Relaxed structures: GeTe

Sheets with different numbers of (001) layers were taken from layered GeTe, stacked as in the bulk. Each sheet stands free in vacuum, and its atoms and in-plane lattice relaxed.

GeTe (P212121), relaxed in rev-vdW-DF2 (Quantum ESPRESSO):
{"group": "P2_12_12_1", "cell": {"a": 5.031, "b": 8.608, "c": 11.154}, "sites": [["Ge", "4a", 0.1783, 0.0714, 0.0206], ["Ge", "4a", 0.1989, 0.4112, 0.3701], ["Te", "4a", 0.0351, 0.27, 0.8439], ["Te", "4a", 0.0481, 0.6037, 0.0915]]}

GeTe (P212121), relaxed in r2SCAN+rVV10 (VASP) (doubtful: it relaxed to a cell whose proportions differ from the given one's by over 8%):
{"group": "P2_12_12_1", "cell": {"a": 4.749, "b": 8.643, "c": 11.957}, "sites": [["Ge", "4a", 0.1657, 0.0684, 0.0116], ["Ge", "4a", 0.2182, 0.4078, 0.3898], ["Te", "4a", 0.0062, 0.2702, 0.8566], ["Te", "4a", 0.0417, 0.6084, 0.097]]}

A sheet of GeTe (P212121), 1 layer, relaxed in rev-vdW-DF2 (Quantum ESPRESSO):
8
Lattice="8.6674 0 0 0 4.7008 0 0 0 16.4849" pbc="T T F"
Te 6.644 2.226 6.501
Ge 0.846 0.954 6.918
Te 3.385 4.368 7.071
Ge 8.073 3.832 8.083
Ge 4.928 1.482 8.402
Te 0.949 2.018 9.414
Ge 3.488 3.304 9.567
Te 6.357 4.576 9.984

A sheet of GeTe (P212121), 1 layer, relaxed in r2SCAN+rVV10 (VASP):
8
Lattice="8.61 0 0 0 4.7092 0 0 0 16.4849" pbc="T T F"
Te 6.583 2.251 6.524
Ge 0.824 0.925 6.916
Te 3.353 4.395 7.118
Ge 8.016 3.83 8.078
Ge 4.899 1.475 8.407
Te 0.952 2.04 9.367
Ge 3.481 3.279 9.569
Te 6.332 4.605 9.961

A sheet of GeTe (P212121), 2 layers, relaxed in rev-vdW-DF2 (Quantum ESPRESSO):
16
Lattice="8.6678 0 0 0 4.7408 0 0 0 22.0697" pbc="T T F"
Te 6.652 2.316 6.304
Ge 0.866 1.066 6.781
Te 3.375 4.462 6.968
Ge 8.071 3.948 7.872
Ge 4.927 1.576 8.223
Te 0.908 2.161 9.277
Ge 3.528 3.376 9.492
Te 6.344 4.651 9.791
Te 2.01 0.09 12.278
Ge 7.862 1.365 12.578
Te 5.241 2.58 12.793
Ge 0.593 3.165 13.847
Ge 3.737 0.793 14.197
Te 7.709 0.279 15.102
Ge 5.2 3.675 15.289
Te 2.318 2.424 15.765

A sheet of GeTe (P212121), 2 layers, relaxed in r2SCAN+rVV10 (VASP):
16
Lattice="8.6218 0 0 0 4.7203 0 0 0 22.0697" pbc="T T F"
Te 6.605 2.311 6.258
Ge 0.836 1.007 6.709
Te 3.344 4.444 6.893
Ge 8.027 3.896 7.822
Ge 4.902 1.532 8.131
Te 0.928 2.132 9.166
Ge 3.528 3.324 9.365
Te 6.317 4.649 9.697
Te 2.006 0.071 12.373
Ge 7.839 1.397 12.705
Te 5.239 2.589 12.903
Ge 0.591 3.188 13.938
Ge 3.716 0.824 14.247
Te 7.655 0.277 15.176
Ge 5.147 3.714 15.361
Te 2.294 2.409 15.812
